Relaxed structures: HfZr

The outermost plane of Hf on both faces of a (11-20) film of HfZr was replaced by Li, Mg or Ga. The film has 12 atoms in its cell. They relaxed, at the in-plane lattice that an earlier step gave it.

A (11-20) film of HfZr, about 10 Å thick, relaxed in PBE:
12
Lattice="5.1267 0 0 0 5.5716 0 0 0 21.042" pbc="T T F"
Zr 0 2.925 6.624
Hf 2.563 0.818 6.656
Hf 2.563 3.736 8.146
Zr 0 5.534 8.122
Hf 2.563 0.902 9.721
Zr 0 2.8 9.714
Zr 0 0.014 11.328
Hf 2.563 3.688 11.321
Hf 2.563 0.95 12.896
Zr 0 2.748 12.92
Zr 0 0.139 14.418
Hf 2.563 3.604 14.386

A (11-20) film of HfZr, about 10 Å thick, with Li for the outermost Hf, relaxed in PBE:
12
Lattice="5.1267 0 0 0 5.5716 0 0 0 20.7896" pbc="T T F"
Li 2.563 0.745 6.324
Zr 0 2.989 6.545
Zr 0 0.026 8.062
Hf 2.563 3.62 8.052
Hf 2.563 0.912 9.629
Zr 0 2.851 9.561
Zr 0 0.066 11.229
Hf 2.563 3.698 11.161
Hf 2.563 0.835 12.738
Zr 0 2.811 12.728
Zr 0 0.203 14.245
Li 2.563 3.531 14.466

A (11-20) film of HfZr, about 10 Å thick, with Mg for the outermost Hf, relaxed in PBE:
12
Lattice="5.1267 0 0 0 5.5716 0 0 0 20.7896" pbc="T T F"
Mg 2.563 0.762 6.366
Zr 0 2.972 6.475
Zr 0 0.01 8.033
Hf 2.563 3.64 8.035
Zr 0 2.84 9.542
Hf 2.563 0.919 9.628
Zr 0 0.054 11.247
Hf 2.563 3.705 11.162
Hf 2.563 0.855 12.755
Zr 0 2.796 12.757
Zr 0 0.186 14.315
Mg 2.563 3.548 14.424

A (11-20) film of HfZr, about 10 Å thick, with Ga for the outermost Hf, relaxed in PBE:
12
Lattice="5.1267 0 0 0 5.5716 0 0 0 20.7896" pbc="T T F"
Zr 0 2.599 6.585
Ga 2.563 0.965 6.717
Zr 0 5.506 7.91
Hf 2.563 3.749 7.979
Hf 2.563 1.013 9.63
Zr 0 2.882 9.561
Zr 0 0.096 11.228
Hf 2.563 3.799 11.159
Hf 2.563 0.963 12.81
Zr 0 2.72 12.879
Ga 2.563 3.751 14.073
Zr 0 5.385 14.204
